Rh5PtAu2Zn4 (I4/mmm)

Rh5PtAu2Zn4 was built from Pt3AuZn2 (P4/mmm) by replacing 83.3% of the Pt by Rh in an ordered pattern.

We optimised the atoms and lattice with plane-wave r2SCAN, keeping the symmetry. For comparison we relaxed it with the hybrid HISS, PBEsol and the machine-learned potential PET-OMAD-S.

Computing times, on virtual CPUs of a shared AMD EPYC server
Method | k-points | One run
r2SCAN | 8×8×8 | 1.8 min on 1 CPU
PBEsol | 8×8×8 | 74 s on 1 CPU
r2SCAN+SOC | 8×8×8 | 70 s on 4 CPUs
HISS | 8×8×8 | 59 s on 16 CPUs
PET-OMAD-S | n/a | under 1 s on 1 CPU
One run is the wall time to compute the 12-atom cell from scratch, at fixed geometry with those k-points, plus any analysis of its bands, orbitals and charges, which differs between methods.

HISS tends to make a metal's bands too wide and its moments too large, so a GGA is often nearer to measurement. HISS is a doubly range-separated hybrid on PBE, with exact exchange only at middle range. The density of states is a broadened average over interpolated bands, and can be 20% or more from the value at the Fermi level itself.

The crystal is tetragonal (I4/mmm). Its primitive cell in POSCAR format:
Rh5PtAu2Zn4
1.0
-2.9719 2.9719 0
-2.9719 -2.9719 0
2.9719 0 9.6733
Zn Rh Pt Au
4 5 1 2
Direct
0.0796 0.5796 0.1593
0.5796 0.0796 0.1593
0.4204 0.9204 0.8407
0.9204 0.4204 0.8407
0 0 0
0.155 0.155 0.31
0.6547 0.6547 0.3095
0.3453 0.3453 0.6905
0.845 0.845 0.69
0.5 0.5 0
0.25 0.75 0.5
0.75 0.25 0.5

Property | r2SCAN | HISS | PBEsol | PET-OMAD-S
Formation energy (eV/atom) | −0.229 | n/a | −0.186 | −0.200
Volume per atom (Å³) | 14.24 | 14.17 | 14.00 | 13.95
Bulk modulus (GPa) | n/a | n/a | 207 | 196
Density of states within 0.4 eV of E_F (states/eV per atom) | 0.92 | 0.47 | 0.96 | n/a
Shear modulus (GPa) | n/a | n/a | 63 | 61
Debye temperature from elasticity (K) | n/a | n/a | 301 | 296

It has no band gap in r2SCAN, and the states at the Fermi level are mainly Rh d. It has none in HISS either.

At 0 K, r2SCAN finds no imaginary vibration at the zone centre. Its r2SCAN energy of mixing from Pt3AuZn2 and Rh3AuZn2 in the P4/mmm structure is −4 meV/atom.